Relaxed structures: NbW3Mo2C3

In NbW3Mo2C3, one Nb atom in 4 was replaced by Ti, V or Mn. All runs used one cell of 36 atoms, in which the atoms and the lattice relaxed.

NbW3Mo2C3 (P3m1), relaxed in PBEsol:
{"group": "P3m1", "cell": {"a": 3.053, "c": 13.974}, "sites": [["C", "1c", "2/3", "1/3", 0.167], ["C", "1c", "2/3", "1/3", 0.4974], ["C", "1c", "2/3", "1/3", 0.8382], ["Mo", "1b", "1/3", "2/3", 0.2499], ["Mo", "1b", "1/3", "2/3", 0.9203], ["Nb", "1a", 0, 0, 0.7495], ["W", "1a", 0, 0, 0.0845], ["W", "1a", 0, 0, 0.4132], ["W", "1b", "1/3", "2/3", 0.58]]}

NbW3Mo2C3 (P3m1), relaxed in r2SCAN+rVV10:
{"group": "P3m1", "cell": {"a": 3.063, "c": 14.013}, "sites": [["C", "1b", "1/3", "2/3", 0.1668], ["C", "1b", "1/3", "2/3", 0.4973], ["C", "1b", "1/3", "2/3", 0.8381], ["Mo", "1c", "2/3", "1/3", 0.2503], ["Mo", "1c", "2/3", "1/3", 0.9208], ["Nb", "1a", 0, 0, 0.7491], ["W", "1a", 0, 0, 0.0846], ["W", "1a", 0, 0, 0.4132], ["W", "1c", "2/3", "1/3", 0.58]]}

NbW3Mo2C3 (P3m1), relaxed in HSE06:
{"group": "P3m1", "cell": {"a": 3.059, "c": 13.945}, "sites": [["C", "1b", "1/3", "2/3", 0.1671], ["C", "1b", "1/3", "2/3", 0.4971], ["C", "1b", "1/3", "2/3", 0.8383], ["Mo", "1c", "2/3", "1/3", 0.2496], ["Mo", "1c", "2/3", "1/3", 0.9199], ["Nb", "1a", 0, 0, 0.7501], ["W", "1a", 0, 0, 0.0851], ["W", "1a", 0, 0, 0.4133], ["W", "1c", "2/3", "1/3", 0.5794]]}

Ti substituting for Nb in NbW3Mo2C3 (P3m1), 1 in 4, relaxed in r2SCAN:
{"group": "P3m1", "cell": {"a": 6.128, "c": 14.032}, "sites": [["C", "1c", "2/3", "1/3", 0.1618], ["C", "1c", "2/3", "1/3", 0.5017], ["C", "1c", "2/3", "1/3", 0.8336], ["C", "3d", 0.1643, 0.3286, 0.1634], ["C", "3d", 0.1664, 0.3328, 0.5024], ["C", "3d", 0.1668, 0.3336, 0.8333], ["Mo", "1b", "1/3", "2/3", 0.0801], ["Mo", "1b", "1/3", "2/3", 0.7493], ["Mo", "3d", 0.3321, 0.1661, 0.0797], ["Mo", "3d", 0.3334, 0.1667, 0.7497], ["Nb", "3d", 0.0005, 0.5003, 0.2505], ["Ti", "1a", 0, 0, 0.2494], ["W", "1a", 0, 0, 0.5868], ["W", "1a", 0, 0, 0.9154], ["W", "1b", "1/3", "2/3", 0.4199], ["W", "3d", 0.0004, 0.5002, 0.9154], ["W", "3d", 0.3331, 0.1665, 0.4198], ["W", "3d", 0.5, 0.0001, 0.5864]]}

Ti substituting for Nb in NbW3Mo2C3 (P3m1), 1 in 4, relaxed in PBEsol:
{"group": "P3m1", "cell": {"a": 6.094, "c": 13.973}, "sites": [["C", "1c", "2/3", "1/3", 0.1617], ["C", "1c", "2/3", "1/3", 0.5016], ["C", "1c", "2/3", "1/3", 0.8333], ["C", "3d", 0.1644, 0.3287, 0.1633], ["C", "3d", 0.1664, 0.3328, 0.5023], ["C", "3d", 0.1668, 0.3336, 0.833], ["Mo", "1b", "1/3", "2/3", 0.0806], ["Mo", "1b", "1/3", "2/3", 0.7495], ["Mo", "3d", 0.3321, 0.1661, 0.08], ["Mo", "3d", 0.3334, 0.1667, 0.75], ["Nb", "3d", 0.0004, 0.5002, 0.2503], ["Ti", "1a", 0, 0, 0.2491], ["W", "1a", 0, 0, 0.5869], ["W", "1a", 0, 0, 0.9157], ["W", "1b", "1/3", "2/3", 0.4196], ["W", "3d", 0.0004, 0.5002, 0.9157], ["W", "3d", 0.3331, 0.1665, 0.4195], ["W", "3d", 0.5001, 0.0002, 0.5866]]}

Ti substituting for Nb in NbW3Mo2C3 (P3m1), 1 in 4, relaxed in r2SCAN+rVV10:
{"group": "P3m1", "cell": {"a": 6.114, "c": 14.01}, "sites": [["C", "1c", "2/3", "1/3", 0.1618], ["C", "1c", "2/3", "1/3", 0.5017], ["C", "1c", "2/3", "1/3", 0.8336], ["C", "3d", 0.1643, 0.3285, 0.1635], ["C", "3d", 0.1664, 0.3328, 0.5024], ["C", "3d", 0.1668, 0.3336, 0.8332], ["Mo", "1b", "1/3", "2/3", 0.08], ["Mo", "1b", "1/3", "2/3", 0.7491], ["Mo", "3d", 0.3321, 0.1661, 0.0795], ["Mo", "3d", 0.3334, 0.1667, 0.7496], ["Nb", "3d", 0.0005, 0.5002, 0.2507], ["Ti", "1a", 0, 0, 0.2497], ["W", "1a", 0, 0, 0.5869], ["W", "1a", 0, 0, 0.9156], ["W", "1b", "1/3", "2/3", 0.4197], ["W", "3d", 0.0004, 0.5002, 0.9156], ["W", "3d", 0.333, 0.1665, 0.4195], ["W", "3d", 0.5001, 0.0001, 0.5866]]}

Ti substituting for Nb in NbW3Mo2C3 (P3m1), 1 in 4, relaxed in HSE06:
{"group": "P3m1", "cell": {"a": 6.104, "c": 13.944}, "sites": [["C", "1c", "2/3", "1/3", 0.1615], ["C", "1c", "2/3", "1/3", 0.5019], ["C", "1c", "2/3", "1/3", 0.8332], ["C", "3d", 0.164, 0.3281, 0.1632], ["C", "3d", 0.1664, 0.3328, 0.5026], ["C", "3d", 0.1668, 0.3336, 0.8328], ["Mo", "1b", "1/3", "2/3", 0.0809], ["Mo", "1b", "1/3", "2/3", 0.7497], ["Mo", "3d", 0.332, 0.166, 0.0802], ["Mo", "3d", 0.3333, 0.1667, 0.7502], ["Nb", "3d", 0.0005, 0.5002, 0.2497], ["Ti", "1a", 0, 0, 0.2488], ["W", "1a", 0, 0, 0.5869], ["W", "1a", 0, 0, 0.9151], ["W", "1b", "1/3", "2/3", 0.4203], ["W", "3d", 0.0005, 0.5002, 0.915], ["W", "3d", 0.3331, 0.1665, 0.4203], ["W", "3d", 0.5001, 0.0001, 0.5865]]}

V substituting for Nb in NbW3Mo2C3 (P3m1), 1 in 4, relaxed in r2SCAN:
{"group": "P3m1", "cell": {"a": 6.119, "c": 14.0}, "sites": [["C", "1c", "2/3", "1/3", 0.1625], ["C", "1c", "2/3", "1/3", 0.4998], ["C", "1c", "2/3", "1/3", 0.8338], ["C", "3d", 0.1629, 0.3257, 0.1653], ["C", "3d", 0.1661, 0.3322, 0.5019], ["C", "3d", 0.1669, 0.3338, 0.8335], ["Mo", "1b", "1/3", "2/3", 0.0811], ["Mo", "1b", "1/3", "2/3", 0.7493], ["Mo", "3d", 0.332, 0.166, 0.0806], ["Mo", "3d", 0.3335, 0.1667, 0.7498], ["Nb", "3d", 0, 0.5, 0.2516], ["V", "1a", 0, 0, 0.2447], ["W", "1a", 0, 0, 0.5866], ["W", "1a", 0, 0, 0.9157], ["W", "1b", "1/3", "2/3", 0.4198], ["W", "3d", 0.0005, 0.5003, 0.9163], ["W", "3d", 0.3309, 0.1654, 0.4177], ["W", "3d", 0.5007, 0.0015, 0.5855]]}

V substituting for Nb in NbW3Mo2C3 (P3m1), 1 in 4, relaxed in PBEsol:
{"group": "P3m1", "cell": {"a": 6.085, "c": 13.941}, "sites": [["C", "1c", "2/3", "1/3", 0.1624], ["C", "1c", "2/3", "1/3", 0.4998], ["C", "1c", "2/3", "1/3", 0.8336], ["C", "3d", 0.1631, 0.3262, 0.1652], ["C", "3d", 0.1661, 0.3322, 0.5018], ["C", "3d", 0.1669, 0.3338, 0.8333], ["Mo", "1b", "1/3", "2/3", 0.0817], ["Mo", "1b", "1/3", "2/3", 0.7496], ["Mo", "3d", 0.3319, 0.166, 0.0809], ["Mo", "3d", 0.3334, 0.1667, 0.75], ["Nb", "3d", 0.5, 0.0001, 0.2513], ["V", "1a", 0, 0, 0.2444], ["W", "1a", 0, 0, 0.5867], ["W", "1a", 0, 0, 0.916], ["W", "1b", "1/3", "2/3", 0.4196], ["W", "3d", 0.0005, 0.5002, 0.9165], ["W", "3d", 0.3308, 0.1654, 0.4175], ["W", "3d", 0.5007, 0.0014, 0.5857]]}

V substituting for Nb in NbW3Mo2C3 (P3m1), 1 in 4, relaxed in r2SCAN+rVV10:
{"group": "P3m1", "cell": {"a": 6.104, "c": 13.98}, "sites": [["C", "1c", "2/3", "1/3", 0.1625], ["C", "1c", "2/3", "1/3", 0.4998], ["C", "1c", "2/3", "1/3", 0.8338], ["C", "3d", 0.1628, 0.3256, 0.1654], ["C", "3d", 0.1661, 0.3321, 0.5018], ["C", "3d", 0.1669, 0.3338, 0.8335], ["Mo", "1b", "1/3", "2/3", 0.0809], ["Mo", "1b", "1/3", "2/3", 0.7491], ["Mo", "3d", 0.332, 0.166, 0.0804], ["Mo", "3d", 0.3335, 0.1667, 0.7497], ["Nb", "3d", 0, 0.5, 0.2517], ["V", "1a", 0, 0, 0.245], ["W", "1a", 0, 0, 0.5868], ["W", "1a", 0, 0, 0.9159], ["W", "1b", "1/3", "2/3", 0.4197], ["W", "3d", 0.0005, 0.5003, 0.9165], ["W", "3d", 0.3307, 0.1654, 0.4175], ["W", "3d", 0.5007, 0.0015, 0.5857]]}

V substituting for Nb in NbW3Mo2C3 (P3m1), 1 in 4, relaxed in HSE06:
{"group": "P3m1", "cell": {"a": 6.095, "c": 13.908}, "sites": [["C", "1c", "2/3", "1/3", 0.1623], ["C", "1c", "2/3", "1/3", 0.4999], ["C", "1c", "2/3", "1/3", 0.8334], ["C", "3d", 0.1624, 0.3249, 0.1653], ["C", "3d", 0.1662, 0.3323, 0.502], ["C", "3d", 0.1669, 0.3338, 0.8331], ["Mo", "1b", "1/3", "2/3", 0.0819], ["Mo", "1b", "1/3", "2/3", 0.7499], ["Mo", "3d", 0.3323, 0.1661, 0.0811], ["Mo", "3d", 0.3334, 0.1667, 0.7504], ["Nb", "3d", 0.5001, 0.0001, 0.2509], ["V", "1a", 0, 0, 0.2437], ["W", "1a", 0, 0, 0.5865], ["W", "1a", 0, 0, 0.9155], ["W", "1b", "1/3", "2/3", 0.4201], ["W", "3d", 0.0005, 0.5003, 0.916], ["W", "3d", 0.3308, 0.1654, 0.418], ["W", "3d", 0.5007, 0.0015, 0.5855]]}

Mn substituting for Nb in NbW3Mo2C3 (P3m1), 1 in 4, relaxed in r2SCAN:
{"group": "P3m1", "cell": {"a": 6.099, "c": 14.022}, "sites": [["C", "1c", "2/3", "1/3", 0.1634], ["C", "1c", "2/3", "1/3", 0.4974], ["C", "1c", "2/3", "1/3", 0.834], ["C", "3d", 0.1634, 0.3268, 0.1659], ["C", "3d", 0.166, 0.332, 0.5025], ["C", "3d", 0.1672, 0.3344, 0.8339], ["Mn", "1a", 0, 0, 0.2359], ["Mo", "1b", "1/3", "2/3", 0.0789], ["Mo", "1b", "1/3", "2/3", 0.7486], ["Mo", "3d", 0.3319, 0.166, 0.0812], ["Mo", "3d", 0.3331, 0.1665, 0.7502], ["Nb", "3d", 0.0001, 0.5, 0.2526], ["W", "1a", 0, 0, 0.5878], ["W", "1a", 0, 0, 0.9161], ["W", "1b", "1/3", "2/3", 0.4194], ["W", "3d", 0.0007, 0.5003, 0.9175], ["W", "3d", 0.3264, 0.1632, 0.4172], ["W", "3d", 0.5012, 0.0025, 0.5853]]}

Mn substituting for Nb in NbW3Mo2C3 (P3m1), 1 in 4, relaxed in PBEsol:
{"group": "P3m1", "cell": {"a": 6.065, "c": 13.962}, "sites": [["C", "1c", "2/3", "1/3", 0.1632], ["C", "1c", "2/3", "1/3", 0.4972], ["C", "1c", "2/3", "1/3", 0.8338], ["C", "3d", 0.1635, 0.327, 0.1659], ["C", "3d", 0.1659, 0.3319, 0.5023], ["C", "3d", 0.1672, 0.3343, 0.8336], ["Mn", "1a", 0, 0, 0.2366], ["Mo", "1b", "1/3", "2/3", 0.0798], ["Mo", "1b", "1/3", "2/3", 0.7489], ["Mo", "3d", 0.3318, 0.1659, 0.0814], ["Mo", "3d", 0.333, 0.1665, 0.7503], ["Nb", "3d", 0.5, 0.0001, 0.2523], ["W", "1a", 0, 0, 0.5879], ["W", "1a", 0, 0, 0.9164], ["W", "1b", "1/3", "2/3", 0.4192], ["W", "3d", 0.0005, 0.5003, 0.9177], ["W", "3d", 0.3263, 0.1631, 0.4168], ["W", "3d", 0.5014, 0.0028, 0.5853]]}

Mn substituting for Nb in NbW3Mo2C3 (P3m1), 1 in 4, relaxed in r2SCAN+rVV10:
{"group": "P3m1", "cell": {"a": 6.085, "c": 13.997}, "sites": [["C", "1c", "2/3", "1/3", 0.1634], ["C", "1c", "2/3", "1/3", 0.4972], ["C", "1c", "2/3", "1/3", 0.834], ["C", "3d", 0.1634, 0.3267, 0.166], ["C", "3d", 0.166, 0.332, 0.5025], ["C", "3d", 0.1672, 0.3343, 0.8338], ["Mn", "1a", 0, 0, 0.2363], ["Mo", "1b", "1/3", "2/3", 0.0789], ["Mo", "1b", "1/3", "2/3", 0.7484], ["Mo", "3d", 0.3318, 0.1659, 0.0811], ["Mo", "3d", 0.3332, 0.1666, 0.75], ["Nb", "3d", 0.0001, 0.5, 0.2527], ["W", "1a", 0, 0, 0.5879], ["W", "1a", 0, 0, 0.9162], ["W", "1b", "1/3", "2/3", 0.4193], ["W", "3d", 0.0007, 0.5004, 0.9176], ["W", "3d", 0.3261, 0.163, 0.4169], ["W", "3d", 0.5014, 0.0027, 0.5854]]}

Mn substituting for Nb in NbW3Mo2C3 (P3m1), 1 in 4, relaxed in HSE06:
{"group": "P3m1", "cell": {"a": 6.077, "c": 13.929}, "sites": [["C", "1c", "2/3", "1/3", 0.1639], ["C", "1c", "2/3", "1/3", 0.4976], ["C", "1c", "2/3", "1/3", 0.8337], ["C", "3d", 0.1629, 0.3259, 0.1651], ["C", "3d", 0.1658, 0.3317, 0.5027], ["C", "3d", 0.167, 0.334, 0.8335], ["Mn", "1a", 0, 0, 0.234], ["Mo", "1b", "1/3", "2/3", 0.0785], ["Mo", "1b", "1/3", "2/3", 0.7491], ["Mo", "3d", 0.3334, 0.1667, 0.082], ["Mo", "3d", 0.3339, 0.167, 0.7509], ["Nb", "3d", 0.0002, 0.5001, 0.252], ["W", "1a", 0, 0, 0.5876], ["W", "1a", 0, 0, 0.9157], ["W", "1b", "1/3", "2/3", 0.42], ["W", "3d", 0.0015, 0.5008, 0.9173], ["W", "3d", 0.3263, 0.1632, 0.4177], ["W", "3d", 0.5008, 0.0017, 0.5854]]}
